Relaxed structures: YNbNi2Sn2

In YNbNi2Sn2, every Nb atom was replaced by V or Ta. Each began in the structure of YNbNi2Sn2, and the atoms and the lattice relaxed within its symmetry.

YVNi2Sn2 (R3m), relaxed in PBEsol (VASP):
{"group": "R3m", "cell": {"a": 4.227, "c": 21.433}, "sites": [["Ni", "3a", 0, 0, 0.3874], ["Ni", "3a", 0, 0, 0.8694], ["Sn", "3a", 0, 0, 0.2407], ["Sn", "3a", 0, 0, 0.7558], ["V", "3a", 0, 0, 0.4974], ["Y", "3a", 0, 0, 0.9992]]}

YTaNi2Sn2 (R3m), relaxed in PBEsol (VASP):
{"group": "R3m", "cell": {"a": 4.286, "c": 21.448}, "sites": [["Ni", "3a", 0, 0, 0.1306], ["Ni", "3a", 0, 0, 0.6162], ["Sn", "3a", 0, 0, 0.2469], ["Sn", "3a", 0, 0, 0.7546], ["Ta", "3a", 0, 0, 0.5018], ["Y", "3a", 0, 0, 0.9999]]}
